Relaxed structures: HfZrTi2O8

In HfZrTi2O8, one Ti atom in 6 (site 1 of 2) was replaced by Nb, Sb or Ta. All runs used one cell of 36 atoms, in which the atoms and the lattice relaxed.

HfZrTi2O8 (Imm2), relaxed in PBE (VASP):
{"group": "Imm2", "cell": {"a": 6.736, "b": 6.752, "c": 6.218}, "sites": [["Hf", "2b", 0, 0.5, 0.5], ["O", "4c", 0.1931, 0, 0.9849], ["O", "4c", 0.1963, 0, 0.5151], ["O", "4d", 0, 0.305, 0.7622], ["O", "4d", 0, 0.3087, 0.2371], ["Ti", "2a", 0, 0, 0.7507], ["Ti", "2b", 0, 0.5, 0.0003], ["Zr", "2a", 0, 0, 0.2505]]}

Nb substituting for Ti (site 1 of 2) in HfZrTi2O8 (Imm2), 1 in 6, spin-polarized, relaxed in PBE (VASP):
36
Lattice="0 6.7454 0 6.7836 0 0 3.3918 -3.3727 -9.3764" pbc="T T T"
Hf 3.392 0 -9.369
Nb 6.784 3.373 -9.356
O 3.392 -2.072 -9.299
O 3.392 2.072 -9.299
O 5.462 3.373 -7.875
O 8.105 3.373 -7.875
O 4.693 0 -7.752
Zr 6.784 0 -7.779
O 8.874 0 -7.752
Ti 3.392 3.373 -7.797
O 3.392 -2.051 -6.349
Ti 3.392 0 -6.271
O 3.392 2.051 -6.349
O 6.784 -1.307 -6.17
O 6.784 1.307 -6.17
Hf 6.784 3.373 -6.163
O 2.067 0 -4.772
O 4.716 0 -4.772
Ti 6.784 0 -4.664
Zr 3.392 3.373 -4.697
O 5.478 3.373 -4.603
O 8.089 3.373 -4.603
Hf 3.392 0 -3.188
O 6.784 1.319 -3.221
O 6.784 5.426 -3.221
Ti 6.784 3.373 -3.076
O 3.392 2.066 -3.042
O 3.392 4.679 -3.042
Zr 6.784 0 -1.561
O 1.32 3.373 -1.637
Ti 3.392 3.373 -1.596
O 5.463 3.373 -1.637
O 2.093 0 -1.515
O 4.69 0 -1.515
O 3.392 2.038 -0.083
O 3.392 4.708 -0.083

Sb substituting for Ti (site 1 of 2) in HfZrTi2O8 (Imm2), 1 in 6, spin-polarized, relaxed in PBE (VASP):
36
Lattice="0 6.7572 0 6.7811 0 0 3.3906 -3.3786 -9.4192" pbc="T T T"
O 3.391 -2.079 -9.336
O 3.391 2.079 -9.336
Ti 3.391 3.379 -7.855
O 4.685 0 -7.784
Zr 6.781 0 -7.81
O 8.877 0 -7.784
O 5.416 3.379 -7.807
O 8.147 3.379 -7.807
O 3.391 -2.04 -6.353
O 3.391 2.04 -6.353
Ti 3.391 0 -6.315
O 6.781 -1.303 -6.175
O 6.781 1.303 -6.175
Hf 6.781 3.379 -6.19
O 2.06 0 -4.812
O 4.721 0 -4.812
Ti 6.781 0 -4.7
Zr 3.391 3.379 -4.741
O 5.478 3.379 -4.593
O 8.084 3.379 -4.593
Hf 3.391 0 -3.232
O 6.781 1.326 -3.244
O 6.781 5.431 -3.244
O 3.391 2.075 -3.058
Ti 6.781 3.379 -3.109
O 3.391 4.682 -3.058
O 2.068 0 -1.597
O 4.713 0 -1.597
Zr 6.781 0 -1.585
O 1.317 3.379 -1.641
Ti 3.391 3.379 -1.629
O 5.464 3.379 -1.641
O 3.391 2.089 -0.076
O 3.391 4.668 -0.076
Sb 3.391 0 -0.008
Hf 0 3.379 0

Ta substituting for Ti (site 1 of 2) in HfZrTi2O8 (Imm2), 1 in 6, spin-polarized, relaxed in PBE (VASP):
36
Lattice="0 6.7447 0 6.7849 0 0 3.3925 -3.3723 -9.3864" pbc="T T T"
Hf 3.392 0 -9.381
Ta 6.785 3.372 -9.37
O 3.392 -2.073 -9.305
O 3.392 2.073 -9.305
O 5.466 3.372 -7.885
O 8.104 3.372 -7.885
O 4.695 0 -7.765
Zr 6.785 0 -7.78
O 8.875 0 -7.765
Ti 3.392 3.372 -7.814
O 3.392 -2.052 -6.362
O 3.392 2.052 -6.362
Ti 3.392 0 -6.287
O 6.785 -1.308 -6.176
O 6.785 1.308 -6.176
Hf 6.785 3.372 -6.162
O 2.068 0 -4.772
O 4.717 0 -4.772
Ti 6.785 0 -4.663
Zr 3.392 3.372 -4.72
O 5.477 3.372 -4.607
O 8.093 3.372 -4.607
Hf 3.392 0 -3.206
O 6.785 1.318 -3.22
O 6.785 5.427 -3.22
Ti 6.785 3.372 -3.075
O 3.392 2.068 -3.048
O 3.392 4.677 -3.048
Zr 6.785 0 -1.567
O 1.331 3.372 -1.627
Ti 3.392 3.372 -1.618
O 5.454 3.372 -1.627
O 2.093 0 -1.511
O 4.692 0 -1.511
O 3.392 2.028 -0.07
O 3.392 4.717 -0.07
